Relaxed structures: Ti2N2O

In Ti2N2O, every Ti atom was replaced by Zr or Hf. Each began in the structure of Ti2N2O, and the atoms and the lattice relaxed within its symmetry.

Ti2N2O (Cmc21), relaxed in PBEsol (GPAW):
{"group": "Cmc2_1", "cell": {"a": 10.033, "b": 5.983, "c": 5.427}, "sites": [["N", "8b", 0.2267, 0.1092, 0.7872], ["O", "4a", 0, 0.1978, 0.154], ["Ti", "8b", 0.1782, 0.1571, 0.1219]]}

Zr2N2O (I4/mmm), relaxed in PBEsol (GPAW) (doubtful):
{"group": "I4/mmm", "cell": {"a": 3.983, "c": 10.968}, "sites": [["N", "4d", 0, 0.5, 0.25], ["O", "2a", 0, 0, 0], ["Zr", "4e", 0, 0, 0.1777]]}

Hf2N2O (Cmcm), held on the lattice of Ti2N2O, relaxed in PBEsol (GPAW):
{"group": "Cmcm", "cell": {"a": 10.033, "b": 5.983, "c": 5.427}, "sites": [["Hf", "8g", 0.1865, 0.2587, 0.75], ["N", "8e", 0.2395, 0, 0], ["O", "4c", 0, 0.3082, 0.75]]}
